Crystal record: MgSc2ZrO6 (R3)

MgSc2ZrO6 was derived from MgSc2SnO6 (R3) by replacing Sn by Zr.

How was it computed?
We optimised the atoms and lattice with plane-wave r2SCAN in our DFT code, keeping the symmetry. We then ran G0W0@HSE06 (VASP) on the result. For comparison we relaxed it with PBEsol (our DFT code).

Computing times, on virtual CPUs of a shared AMD EPYC server
Method | k-points | One run
r2SCAN (our DFT code) | 6×6×6 | 62 s on 1 CPU
PBEsol (our DFT code) | 6×6×6 | 32 s on 1 CPU
r2SCAN+D3(BJ)-ATM (our DFT code) | 6×6×6 | 40 s on 1 CPU
MGGAC (VASP) | 6×6×6 | not given
HISS (our DFT code) | 3×3×3 | 47 s on 1 CPU
HSE06 (our DFT code) | 3×3×3 | 34 s on 1 CPU
G0W0@HSE06 (VASP) | 3×3×3 | not given
evGW0@r2SCAN (VASP) | 3×3×3 | not given
G0W0+BSE (VASP) | 5×5×5 | not given
One run is the wall time to compute the 10-atom cell from scratch, at fixed geometry with those k-points, plus any analysis of its bands, orbitals and charges, which differs between methods. The time of a method with +BSE in its name includes its semilocal bands and screening, but not the run whose gap it borrows.

The G0W0@HSE06 gap is rough, as its basis and k-mesh aren't fully converged.

What does the calculation predict?
Property | r2SCAN | G0W0@HSE06 | PBEsol
Band gap (eV) | 4.92 | 7.12 | 4.38
Formation energy (eV/atom) | −3.597 | n/a | −3.376
Volume per atom (Å³) | 11.66 | n/a | 11.54
Mean static permittivity | 17.4 | n/a | 18.5
Bulk modulus (GPa) | n/a | n/a | 169

In r2SCAN the gap is nearly direct; the valence edge is mainly O p; the conduction edge is mainly Sc d and Zr d. The self-consistent evGW0@r2SCAN in the program VASP gives a band gap of 7.01 eV. Excitons were added by the Bethe-Salpeter equation (G0W0+BSE, in VASP), on PBEsol bands moved rigidly to the gap of G0W0@HSE06. In tests, such excitons' binding energies lay up to 35% above those of published calculations. The ions are held still. In a polar crystal their screening weakens the real binding, at times severalfold if it is well under 1 eV. The equation's k-mesh and limited bands can put its refractive index 5% off, or 10% near the absorption edge. Too narrow a borrowed gap puts the excitons too low by as much, and an index too high. In G0W0+BSE, the lowest direct exciton's binding energy is 0.95 eV, the lowest bright exciton's energy is 6.21 eV and the mean refractive index at 589 nm is 2.04. The binding energy counts from the smallest direct gap, and that exciton is bright.

What is known of its stability?
At 0 K, r2SCAN finds no imaginary vibration at the zone centre.

Where are the atoms?
The crystal is trigonal (R3). Its primitive cell in POSCAR format:
MgSc2ZrO6
1.0
2.6633 1.5377 4.7436
-2.6633 1.5377 4.7436
0 -3.0753 4.7436
O Mg Sc Zr
6 1 2 1
Direct
0.0965 0.6906 0.396
0.6906 0.396 0.0965
0.396 0.0965 0.6906
0.1957 0.5931 0.8909
0.5931 0.8909 0.1957
0.8909 0.1957 0.5931
0.9993 0.9993 0.9993
0.786 0.786 0.786
0.2899 0.2899 0.2899
0.5003 0.5003 0.5003